Relaxed structures: ScHf2Pt2

One point defect at a time was put into ScHf2Pt2: Sc vacancy; Hf-on-Sc antisite; Pt vacancy. The perfect cell has 30 atoms. Its lattice was held, and the atoms relaxed.

A neutral Sc vacancy in ScHf2Pt2 (P4/mbm), 30-atom cell, relaxed in r2SCAN:
{"group": "P4/m", "cell": {"a": 7.57, "c": 10.202}, "sites": [["Hf", "4k", 0.1551, 0.6777, 0.5], ["Hf", "8l", 0.1706, 0.6546, 0.1673], ["Pt", "4j", 0.1386, 0.369, 0], ["Pt", "8l", 0.1332, 0.3636, 0.3299], ["Sc", "1c", 0.5, 0.5, 0], ["Sc", "2g", 0, 0, 0.3264], ["Sc", "2h", 0.5, 0.5, 0.3387]]}

A neutral Sc vacancy in ScHf2Pt2 (P4/mbm), 30-atom cell, relaxed in PBEsol:
{"group": "P4/m", "cell": {"a": 7.529, "c": 10.099}, "sites": [["Hf", "4k", 0.157, 0.6773, 0.5], ["Hf", "8l", 0.1707, 0.6567, 0.1669], ["Pt", "4j", 0.137, 0.3696, 0], ["Pt", "8l", 0.1326, 0.3651, 0.3304], ["Sc", "1c", 0.5, 0.5, 0], ["Sc", "2g", 0, 0, 0.3253], ["Sc", "2h", 0.5, 0.5, 0.3389]]}

A neutral Hf-on-Sc antisite in ScHf2Pt2 (P4/mbm), 30-atom cell, relaxed in r2SCAN:
{"group": "P4/m", "cell": {"a": 7.57, "c": 10.202}, "sites": [["Hf", "1a", 0, 0, 0], ["Hf", "4k", 0.1628, 0.6668, 0.5], ["Hf", "8l", 0.1608, 0.6696, 0.1666], ["Pt", "4j", 0.1338, 0.3664, 0], ["Pt", "8l", 0.1351, 0.367, 0.3338], ["Sc", "1c", 0.5, 0.5, 0], ["Sc", "2g", 0, 0, 0.33], ["Sc", "2h", 0.5, 0.5, 0.3322]]}

A neutral Hf-on-Sc antisite in ScHf2Pt2 (P4/mbm), 30-atom cell, relaxed in PBEsol:
{"group": "P4/m", "cell": {"a": 7.529, "c": 10.099}, "sites": [["Hf", "1a", 0, 0, 0], ["Hf", "4k", 0.1632, 0.6683, 0.5], ["Hf", "8l", 0.1619, 0.6703, 0.1666], ["Pt", "4j", 0.1331, 0.3678, 0], ["Pt", "8l", 0.1342, 0.3683, 0.3337], ["Sc", "1c", 0.5, 0.5, 0], ["Sc", "2g", 0, 0, 0.33], ["Sc", "2h", 0.5, 0.5, 0.3323]]}

A neutral Pt vacancy in ScHf2Pt2 (P4/mbm), 30-atom cell, relaxed in r2SCAN:
{"group": "Amm2", "cell": {"a": 10.202, "b": 10.706, "c": 10.706}, "sites": [["Hf", "2b", 0.5, 0, 0.337], ["Hf", "2b", 0.5, 0, 0.6542], ["Hf", "4c", 0.1651, 0, 0.3359], ["Hf", "4c", 0.1671, 0, 0.6778], ["Hf", "4e", 0.5, 0.1717, 0.0102], ["Hf", "8f", 0.1679, 0.1593, 0.9905], ["Pt", "2a", 0, 0, 0.1176], ["Pt", "4c", 0.3331, 0, 0.1363], ["Pt", "4c", 0.3473, 0, 0.8689], ["Pt", "4d", 0, 0.135, 0.5019], ["Pt", "8f", 0.3205, 0.1333, 0.5024], ["Sc", "4d", 0, 0.2457, 0.2419], ["Sc", "8f", 0.3311, 0.2478, 0.7516]]}

A neutral Pt vacancy in ScHf2Pt2 (P4/mbm), 30-atom cell, relaxed in PBEsol:
{"group": "Amm2", "cell": {"a": 10.099, "b": 10.647, "c": 10.647}, "sites": [["Hf", "2b", 0.5, 0, 0.345], ["Hf", "2b", 0.5, 0, 0.6538], ["Hf", "4c", 0.1639, 0, 0.6838], ["Hf", "4c", 0.164, 0, 0.3315], ["Hf", "4e", 0.5, 0.1797, 0.0044], ["Hf", "8f", 0.1678, 0.1568, 0.9898], ["Pt", "2a", 0, 0, 0.1169], ["Pt", "4c", 0.3437, 0, 0.1357], ["Pt", "4c", 0.3506, 0, 0.8704], ["Pt", "4d", 0, 0.1338, 0.5021], ["Pt", "8f", 0.3116, 0.1319, 0.5044], ["Sc", "4d", 0, 0.2464, 0.2424], ["Sc", "8f", 0.3305, 0.2494, 0.75]]}
